Relaxed structures: Ti2PdNi3Al2

A uniaxial stress strained Ti2PdNi3Al2 along [1-100]. Positive strain is tensile. The atoms and the rest of the lattice relaxed, so that the only stress is the imposed one.

Ti2PdNi3Al2 (P3m1), -2% uniaxial strain along [1-100], relaxed in r2SCAN (VASP):
{"group": "Cm", "cell": {"a": 6.857, "b": 4.064, "c": 7.84, "beta": 90.33}, "sites": [["Al", "2a", 0.1658, 0.5, 0.2446], ["Al", "2a", 0.1681, 0.5, 0.7155], ["Ni", "2a", 0.0007, 0, 0.3253], ["Ni", "2a", 0.0015, 0, 0.6442], ["Ni", "2a", 0.3309, 0, 0.1609], ["Pd", "2a", 0.3344, 0, 0.8309], ["Ti", "2a", 0.3337, 0, 0.4804], ["Ti", "2a", 0.4982, 0.5, 0.0027]]}

Ti2PdNi3Al2 (P3m1), -2% uniaxial strain along [1-100], relaxed in PBEsol (VASP):
{"group": "Cm", "cell": {"a": 6.848, "b": 4.06, "c": 7.756, "beta": 90.31}, "sites": [["Al", "2a", 0.1657, 0.5, 0.2433], ["Al", "2a", 0.1682, 0.5, 0.7162], ["Ni", "2a", 0.0007, 0, 0.326], ["Ni", "2a", 0.0018, 0, 0.6449], ["Ni", "2a", 0.3306, 0, 0.1608], ["Pd", "2a", 0.3344, 0, 0.831], ["Ti", "2a", 0.3339, 0, 0.4806], ["Ti", "2a", 0.4981, 0.5, 0.0017]]}

Ti2PdNi3Al2 (P3m1), -1% uniaxial strain along [1-100], relaxed in r2SCAN (VASP):
{"group": "Cm", "cell": {"a": 6.927, "b": 4.052, "c": 7.812, "beta": 90.16}, "sites": [["Al", "2a", 0.1663, 0.5, 0.2445], ["Al", "2a", 0.1674, 0.5, 0.7157], ["Ni", "2a", 0.0003, 0, 0.325], ["Ni", "2a", 0.0007, 0, 0.6448], ["Ni", "2a", 0.3321, 0, 0.1612], ["Pd", "2a", 0.3339, 0, 0.8305], ["Ti", "2a", 0.3335, 0, 0.4805], ["Ti", "2a", 0.4992, 0.5, 0.0021]]}

Ti2PdNi3Al2 (P3m1), -1% uniaxial strain along [1-100], relaxed in PBEsol (VASP):
{"group": "Cm", "cell": {"a": 6.918, "b": 4.047, "c": 7.729, "beta": 90.16}, "sites": [["Al", "2a", 0.1662, 0.5, 0.2432], ["Al", "2a", 0.1674, 0.5, 0.7166], ["Ni", "2a", 0.0003, 0, 0.3257], ["Ni", "2a", 0.0009, 0, 0.6454], ["Ni", "2a", 0.332, 0, 0.1611], ["Pd", "2a", 0.3338, 0, 0.8306], ["Ti", "2a", 0.3335, 0, 0.4806], ["Ti", "2a", 0.4991, 0.5, 0.0012]]}

Ti2PdNi3Al2 (P3m1), +1% uniaxial strain along [1-100], relaxed in r2SCAN (VASP):
{"group": "Cm", "cell": {"a": 7.067, "b": 4.027, "c": 7.766, "beta": 90.17}, "sites": [["Al", "2a", 0.3329, 0, 0.2445], ["Al", "2a", 0.3341, 0, 0.7161], ["Ni", "2a", 0.0003, 0, 0.3245], ["Ni", "2a", 0.0007, 0, 0.6458], ["Ni", "2a", 0.1655, 0.5, 0.1619], ["Pd", "2a", 0.1672, 0.5, 0.8298], ["Ti", "2a", 0.1667, 0.5, 0.4805], ["Ti", "2a", 0.4993, 0.5, 0.0013]]}

Ti2PdNi3Al2 (P3m1), +1% uniaxial strain along [1-100], relaxed in PBEsol (VASP):
{"group": "Cm", "cell": {"a": 7.058, "b": 4.021, "c": 7.686, "beta": 90.17}, "sites": [["Al", "2a", 0.3329, 0, 0.243], ["Al", "2a", 0.3341, 0, 0.7171], ["Ni", "2a", 0.0003, 0, 0.3252], ["Ni", "2a", 0.0008, 0, 0.6464], ["Ni", "2a", 0.1653, 0.5, 0.1617], ["Pd", "2a", 0.1672, 0.5, 0.8299], ["Ti", "2a", 0.1667, 0.5, 0.4806], ["Ti", "2a", 0.4993, 0.5, 0.0004]]}

Ti2PdNi3Al2 (P3m1), +2% uniaxial strain along [1-100], relaxed in r2SCAN (VASP):
{"group": "Cm", "cell": {"a": 7.137, "b": 4.013, "c": 7.748, "beta": 90.36}, "sites": [["Al", "2a", 0.3325, 0, 0.2444], ["Al", "2a", 0.3348, 0, 0.7163], ["Ni", "2a", 0.0006, 0, 0.3243], ["Ni", "2a", 0.0013, 0, 0.6462], ["Ni", "2a", 0.1642, 0.5, 0.1622], ["Pd", "2a", 0.1679, 0.5, 0.8296], ["Ti", "2a", 0.1666, 0.5, 0.4805], ["Ti", "2a", 0.4988, 0.5, 0.001]]}

Ti2PdNi3Al2 (P3m1), +2% uniaxial strain along [1-100], relaxed in PBEsol (VASP):
{"group": "Cm", "cell": {"a": 7.128, "b": 4.006, "c": 7.67, "beta": 90.36}, "sites": [["Al", "2a", 0.3324, 0, 0.2429], ["Al", "2a", 0.335, 0, 0.7174], ["Ni", "2a", 0.0007, 0, 0.325], ["Ni", "2a", 0.0016, 0, 0.6468], ["Ni", "2a", 0.1638, 0.5, 0.162], ["Pd", "2a", 0.1679, 0.5, 0.8297], ["Ti", "2a", 0.1667, 0.5, 0.4806], ["Ti", "2a", 0.4987, 0.5, 0.0001]]}

Ti2PdNi3Al2 (P3m1), +2% uniaxial strain along [1-100], other dimensions held, relaxed in r2SCAN (VASP):
{"group": "Cm", "cell": {"a": 7.137, "b": 4.04, "c": 7.787, "beta": 90.0}, "sites": [["Al", "2a", 0.3327, 0, 0.7555], ["Al", "2a", 0.3345, 0, 0.2833], ["Ni", "2a", 0, 0, 0.676], ["Ni", "2a", 0.0015, 0, 0.3539], ["Ni", "2a", 0.1652, 0.5, 0.8378], ["Pd", "2a", 0.1672, 0.5, 0.1706], ["Ti", "2a", 0.1665, 0.5, 0.5196], ["Ti", "2a", 0.4991, 0.5, 0.9988]]}

Ti2PdNi3Al2 (P3m1), +2% uniaxial strain along [1-100], other dimensions held, relaxed in PBEsol (VASP):
{"group": "Cm", "cell": {"a": 7.127, "b": 4.034, "c": 7.706, "beta": 90.0}, "sites": [["Al", "2a", 0.3326, 0, 0.7571], ["Al", "2a", 0.3346, 0, 0.2822], ["Ni", "2a", 0.0001, 0, 0.6753], ["Ni", "2a", 0.0016, 0, 0.3533], ["Ni", "2a", 0.165, 0.5, 0.838], ["Pd", "2a", 0.1671, 0.5, 0.1705], ["Ti", "2a", 0.1666, 0.5, 0.5194], ["Ti", "2a", 0.499, 0.5, 0.9998]]}
